Relaxed structures: In2AlAs2Sb

Biaxial strain was applied to In2AlAs2Sb in the (0001) plane. Positive strain is tensile. Indices refer to the conventional cell of the ordered crystal (P3m1). The atoms and the rest of the lattice relaxed, so that the only stress is the imposed one.

In2AlAs2Sb (P3m1), -0.8% biaxial strain in the (0001) plane, relaxed in PBEsol (VASP):
{"group": "P3m1", "cell": {"a": 4.275, "c": 10.644}, "sites": [["Al", "1a", 0, 0, 0.2498], ["As", "1a", 0, 0, 0.0191], ["As", "1b", "1/3", "2/3", 0.3141], ["In", "1b", "1/3", "2/3", 0.5615], ["In", "1c", "2/3", "1/3", 0.9343], ["Sb", "1c", "2/3", "1/3", 0.6711]]}

In2AlAs2Sb (P3m1), -0.8% biaxial strain in the (0001) plane, relaxed in r2SCAN (VASP):
{"group": "P3m1", "cell": {"a": 4.285, "c": 10.686}, "sites": [["Al", "1a", 0, 0, 0.2491], ["As", "1a", 0, 0, 0.0197], ["As", "1b", "1/3", "2/3", 0.3141], ["In", "1b", "1/3", "2/3", 0.5614], ["In", "1c", "2/3", "1/3", 0.9346], ["Sb", "1c", "2/3", "1/3", 0.6711]]}

In2AlAs2Sb (P3m1), -1.6% biaxial strain in the (0001) plane, relaxed in PBEsol (VASP):
{"group": "P3m1", "cell": {"a": 4.24, "c": 10.7}, "sites": [["Al", "1a", 0, 0, 0.2493], ["As", "1a", 0, 0, 0.0199], ["As", "1b", "1/3", "2/3", 0.3147], ["In", "1b", "1/3", "2/3", 0.5606], ["In", "1c", "2/3", "1/3", 0.9336], ["Sb", "1c", "2/3", "1/3", 0.6719]]}

In2AlAs2Sb (P3m1), -1.6% biaxial strain in the (0001) plane, relaxed in r2SCAN (VASP):
{"group": "P3m1", "cell": {"a": 4.251, "c": 10.734}, "sites": [["Al", "1a", 0, 0, 0.2488], ["As", "1a", 0, 0, 0.0205], ["As", "1b", "1/3", "2/3", 0.3145], ["In", "1b", "1/3", "2/3", 0.5605], ["In", "1c", "2/3", "1/3", 0.9339], ["Sb", "1c", "2/3", "1/3", 0.6719]]}

In2AlAs2Sb (P3m1), -2.4% biaxial strain in the (0001) plane, relaxed in PBEsol (VASP):
{"group": "P3m1", "cell": {"a": 4.206, "c": 10.75}, "sites": [["Al", "1a", 0, 0, 0.2489], ["As", "1a", 0, 0, 0.0206], ["As", "1b", "1/3", "2/3", 0.3153], ["In", "1b", "1/3", "2/3", 0.5597], ["In", "1c", "2/3", "1/3", 0.9327], ["Sb", "1c", "2/3", "1/3", 0.6727]]}

In2AlAs2Sb (P3m1), -2.4% biaxial strain in the (0001) plane, relaxed in r2SCAN (VASP):
{"group": "P3m1", "cell": {"a": 4.216, "c": 10.784}, "sites": [["Al", "1a", 0, 0, 0.2484], ["As", "1a", 0, 0, 0.0212], ["As", "1b", "1/3", "2/3", 0.315], ["In", "1b", "1/3", "2/3", 0.5595], ["In", "1c", "2/3", "1/3", 0.9331], ["Sb", "1c", "2/3", "1/3", 0.6727]]}

In2AlAs2Sb (P3m1), -2.4% biaxial strain in the (0001) plane, relaxed in PBE (CP2K):
{"group": "P3m1", "cell": {"a": 4.274, "c": 10.924}, "sites": [["Al", "1a", 0, 0, 0.2483], ["As", "1a", 0, 0, 0.0214], ["As", "1b", "1/3", "2/3", 0.3147], ["In", "1b", "1/3", "2/3", 0.5596], ["In", "1c", "2/3", "1/3", 0.9335], ["Sb", "1c", "2/3", "1/3", 0.6724]]}

In2AlAs2Sb (P3m1), -2.4% biaxial strain in the (0001) plane, other dimensions held, relaxed in PBEsol (VASP):
{"group": "P3m1", "cell": {"a": 4.206, "c": 10.593}, "sites": [["Al", "1a", 0, 0, 0.2498], ["As", "1a", 0, 0, 0.0201], ["As", "1b", "1/3", "2/3", 0.314], ["In", "1b", "1/3", "2/3", 0.5601], ["In", "1c", "2/3", "1/3", 0.9337], ["Sb", "1c", "2/3", "1/3", 0.6723]]}

In2AlAs2Sb (P3m1), -2.4% biaxial strain in the (0001) plane, other dimensions held, relaxed in r2SCAN (VASP):
{"group": "P3m1", "cell": {"a": 4.216, "c": 10.639}, "sites": [["Al", "1a", 0, 0, 0.2492], ["As", "1a", 0, 0, 0.0207], ["As", "1b", "1/3", "2/3", 0.314], ["In", "1b", "1/3", "2/3", 0.5599], ["In", "1c", "2/3", "1/3", 0.9339], ["Sb", "1c", "2/3", "1/3", 0.6723]]}
